Relaxed structures: In7GaAs5Sb3

One point defect at a time was put into In7GaAs5Sb3: As vacancy (site 5 of 5); In vacancy (site 7 of 7); As-on-Sb antisite (site 2 of 3). The perfect cell has 32 atoms. Its lattice was held, and the atoms relaxed.

A neutral As vacancy (site 5 of 5) in In7GaAs5Sb3 (Pm), 32-atom cell, relaxed in r2SCAN:
31
Lattice="6.2081 -4.3957 0.0037 -6.2081 -4.3957 -0.0037 -0.0105 -4.3957 -17.6571" pbc="T T T"
As 3.086 -6.69 -15.79
In -1.662 -8.853 -15.47
In 4.656 -8.861 -15.493
As -3.147 -6.636 -15.443
In 1.508 -6.648 -13.552
In 1.462 -11.036 -13.309
As -0.047 -8.828 -13.347
As -0.024 -4.457 -13.324
As 3.058 -6.601 -11.321
In -1.647 -8.784 -11.207
In -1.641 -4.408 -11.218
As -3.171 -6.588 -11.135
In 1.65 -6.572 -9.053
Sb -0.067 -4.359 -8.859
Sb -0.111 -8.745 -8.806
In -4.556 -6.537 -8.85
Sb 2.98 -6.515 -6.529
In -1.492 -4.315 -6.418
In -1.519 -8.683 -6.313
Sb -3.273 -6.477 -6.277
As 0.005 -4.263 -4.214
In 1.392 -6.569 -4.145
As -0.275 -8.642 -3.963
In -4.757 -6.346 -3.744
Ga -1.35 -3.925 -2.253
As 3.189 -6.558 -2.153
Ga 4.447 -4.34 -1.888
In 2.279 -2.65 -0.851
Sb 0.058 -4.46 -0.116
Sb 0.15 -0.458 -0.097
In 1.6 -6.854 -0.01

A neutral As vacancy (site 5 of 5) in In7GaAs5Sb3 (Pm), 32-atom cell, relaxed in PBEsol:
31
Lattice="6.1751 -4.3791 0.0036 -6.1751 -4.3791 -0.0036 -0.0102 -4.3791 -17.5826" pbc="T T T"
As 3.054 -6.657 -15.756
In -1.66 -8.814 -15.404
In 4.627 -8.815 -15.439
As -3.134 -6.602 -15.385
In 1.496 -6.619 -13.51
In 1.454 -10.994 -13.253
As -0.048 -8.794 -13.291
As -0.029 -4.438 -13.273
As 3.041 -6.575 -11.286
In -1.639 -8.749 -11.156
In -1.634 -4.392 -11.168
As -3.158 -6.563 -11.082
In 1.642 -6.551 -9.024
Sb -0.115 -8.713 -8.762
In -4.531 -6.514 -8.801
Sb -0.068 -4.345 -8.818
Sb 2.96 -6.493 -6.508
In -1.486 -4.303 -6.387
In -1.513 -8.654 -6.281
Sb -3.264 -6.457 -6.235
As 0.013 -4.247 -4.197
In 1.385 -6.546 -4.13
As -0.276 -8.611 -3.936
In -4.735 -6.319 -3.713
Ga -1.352 -3.917 -2.235
As 3.164 -6.523 -2.139
Ga 4.436 -4.329 -1.864
In 2.319 -2.645 -0.884
Sb 0.08 -4.407 -0.098
Sb 0.172 -0.503 -0.087
In 1.571 -6.83 -0.01

A neutral In vacancy (site 7 of 7) in In7GaAs5Sb3 (Pm), 32-atom cell, relaxed in r2SCAN:
31
Lattice="6.2081 -4.3957 0.0037 -6.2081 -4.3957 -0.0037 -0.0105 -4.3957 -17.6571" pbc="T T T"
As 3.09 -6.594 -15.56
In -1.565 -8.811 -15.463
In 4.643 -8.772 -15.46
As -3.064 -6.594 -15.443
As 0.072 -8.817 -13.355
In 1.555 -6.594 -13.368
As 0.072 -4.37 -13.355
In -4.575 -6.594 -13.223
In -1.471 -8.828 -11.192
As 3.17 -6.594 -11.241
In -1.471 -4.359 -11.192
As -2.949 -6.594 -11.05
In 1.624 -6.594 -9.062
Sb 0.219 -8.996 -8.868
Sb 0.219 -4.191 -8.868
In -3.817 -6.594 -8.404
In -1.627 -8.571 -6.751
In -1.627 -4.616 -6.751
Sb 3.073 -6.594 -6.618
Sb 1.463 -2.198 -4.599
As -0.167 -8.77 -4.39
As -0.167 -4.418 -4.39
In 1.461 -6.594 -4.291
As -3.038 -6.594 -2.421
Ga -1.635 -4.371 -2.39
Ga 4.573 -4.42 -2.387
As 3.233 -6.594 -2.277
Sb -0.055 -8.758 -0.219
Sb -0.055 -4.429 -0.219
In 1.658 -2.198 -0.171
In 1.742 -6.594 -0.058

A neutral In vacancy (site 7 of 7) in In7GaAs5Sb3 (Pm), 32-atom cell, relaxed in PBEsol:
31
Lattice="6.1751 -4.3791 0.0036 -6.1751 -4.3791 -0.0036 -0.0102 -4.3791 -17.5826" pbc="T T T"
As 3.07 -6.569 -15.515
In -1.556 -8.778 -15.401
In 4.62 -8.738 -15.397
As -3.05 -6.569 -15.356
As 0.065 -8.782 -13.286
In 1.547 -6.569 -13.321
As 0.065 -4.355 -13.286
In -4.553 -6.569 -13.131
As 3.146 -6.569 -11.189
In -1.477 -8.79 -11.13
In -1.477 -4.347 -11.13
As -2.96 -6.569 -10.928
In 1.598 -6.569 -9.018
Sb 0.224 -8.985 -8.823
Sb 0.224 -4.152 -8.823
In -3.783 -6.569 -8.253
In -1.626 -8.52 -6.724
In -1.626 -4.618 -6.724
Sb 3.07 -6.569 -6.599
Sb -4.69 -6.569 -4.663
As -0.156 -8.739 -4.398
As -0.156 -4.399 -4.398
In 1.457 -6.569 -4.287
As -3.013 -6.569 -2.459
Ga -1.624 -4.353 -2.399
Ga 4.551 -4.405 -2.396
As 3.214 -6.569 -2.27
Sb -0.055 -8.721 -0.227
Sb -0.055 -4.417 -0.227
In 1.65 -2.19 -0.207
In 1.739 -6.569 -0.048

A neutral As-on-Sb antisite (site 2 of 3) in In7GaAs5Sb3 (Pm), 32-atom cell, relaxed in r2SCAN:
32
Lattice="6.2081 -4.3957 0.0037 -6.2081 -4.3957 -0.0037 -0.0105 -4.3957 -17.6571" pbc="T T T"
In -1.62 -8.791 -15.432
In 4.59 -8.791 -15.362
As -3.135 -6.593 -15.424
As 3.073 -6.594 -15.42
In 1.472 -10.986 -13.291
As -0.041 -8.791 -13.297
In 1.472 -6.597 -13.291
As -0.042 -4.396 -13.219
In -1.654 -8.791 -11.184
As -3.141 -6.591 -11.156
As 3.068 -6.596 -11.152
In -1.608 -4.396 -11.054
In -4.637 -6.685 -8.971
In 1.571 -6.502 -8.967
Sb -0.043 -8.791 -8.867
As -0.034 -4.396 -8.884
Sb -3.154 -6.592 -6.56
Sb 3.054 -6.595 -6.556
In -1.405 -4.396 -6.581
In -1.446 -8.791 -6.416
As -0.043 -4.396 -4.271
As -0.028 -8.791 -4.176
In 1.495 -6.591 -4.184
In 1.495 -2.2 -4.184
Ga -1.578 -4.396 -2.315
As -2.916 -6.594 -2.213
As 3.292 -6.594 -2.209
Ga 4.628 -4.396 -2.246
In 1.719 -6.594 -0.05
Sb -0.029 -4.396 -0.138
Sb 6.176 -4.396 -0.07
In 1.719 -2.197 -0.05

A neutral As-on-Sb antisite (site 2 of 3) in In7GaAs5Sb3 (Pm), 32-atom cell, relaxed in PBEsol:
32
Lattice="6.1751 -4.3791 0.0036 -6.1751 -4.3791 -0.0036 -0.0102 -4.3791 -17.5826" pbc="T T T"
In -1.61 -8.758 -15.369
As -3.116 -6.568 -15.361
As 3.059 -6.569 -15.357
In 4.567 -8.758 -15.298
In 1.464 -10.945 -13.236
As -0.04 -8.758 -13.241
In 1.464 -6.572 -13.236
As -0.04 -4.379 -13.162
In -1.643 -8.758 -11.135
As -3.122 -6.565 -11.109
As 3.053 -6.572 -11.105
In -1.599 -4.379 -11.005
In -4.611 -6.66 -8.933
In 1.564 -6.478 -8.929
Sb -0.042 -8.758 -8.826
As -0.034 -4.379 -8.844
In -1.398 -4.379 -6.554
Sb -3.139 -6.566 -6.532
Sb 3.036 -6.571 -6.528
In -1.439 -8.758 -6.387
As -0.041 -4.379 -4.256
As -0.025 -8.758 -4.158
In 1.486 -6.566 -4.165
In 1.486 -2.192 -4.165
Ga -1.575 -4.379 -2.307
As -2.899 -6.568 -2.203
As 3.276 -6.569 -2.199
Ga 4.597 -4.379 -2.236
In 1.708 -6.569 -0.051
Sb -0.029 -4.379 -0.14
Sb 6.143 -4.379 -0.07
In 1.708 -2.189 -0.051
